Magnetic moments of MnAl2Pb3 (R-3c)

The starting structure is that of MoAl5 (R-3c), with Mo replaced by Mn, and the Al on one of its sites replaced by Pb.

Method
VASP relaxed the atoms and the lattice in PBE, with PBE PAW potentials (Al, Mn_pv, Pb_d), a 520 eV cutoff, Gaussian smearing of 0.1 eV and 5×5×5 k-points along the computed cell's own vectors. The spins are collinear and spin–orbit coupling is left out, so no moment has an orbital part. An atom's moment is the part within a sphere round it, so the atoms' moments needn't add up to the cell's. In a test, such moments on V to Ni lay typically 0.2 to 0.4 μB from measured ordered moments. In a test, a search of spin orders like the one below ended with antiparallel spins for three in four known antiferromagnets, and with parallel ones for seven in eight ferromagnets.

Computing times, on virtual CPUs of a shared server
Method | k-points | Work | Runs | Total CPU time
PBE (VASP) | 5×5×5 | 1 cell of 12 atoms, relaxed | 9 | 5.4 h
A total includes any relaxation, mostly from another method's geometry, and further runs for band edges, spin states, other properties or references, whose cells and meshes can differ.

A machine-learned potential finds that the relaxed structure, once disturbed, distorts and gains about 163 meV per atom or more. The PBE formation energy is against the pure elements, each relaxed by the same method, and has no fitted corrections. In a test on known compounds, such values lay typically 0.05 eV per atom from measured enthalpies, and over 0.18 in one case of ten.

Structure
The crystal is trigonal, R-3c (No. 167, hexagonal axes), with a = 5.907 Å, c = 29.514 Å. These and the sites are of the conventional cell, and the computed one has 12 atoms.

Element | Site | Position | Spin moment in PBE (μB)
Al | 12c | 0, 0, 0.1670 | 0.00
Mn | 6b | 0, 0, 0 | 4.03
Pb | 18e | 0, 0.3376, 1/4 | 0.00

Results
Property | Method and value
Net spin moment of the 12-atom cell | PBE gives 8.61 μB
Formation energy | PBE gives 0.388 eV/atom
Volume | PBE gives 24.77 Å³ per atom

In PBE the state given has parallel spins, and no gap or one of under 0.1 eV. Its spins started with sizes of 4 μB on Mn. The crystal was first relaxed from a start with parallel spins, and two other patterns of signs were then tried at that geometry. The first state is the one given. The nearest other had antiparallel spins that cancel, and lay 40 meV per atom of Mn above it. An order that wasn't tried may lie lower. The relaxation kept the symmetry of the atoms and their starting spins. Any distortions of under 0.02 Å were then averaged out.

As the formation energy is positive, the crystal is unstable against its elements in this method.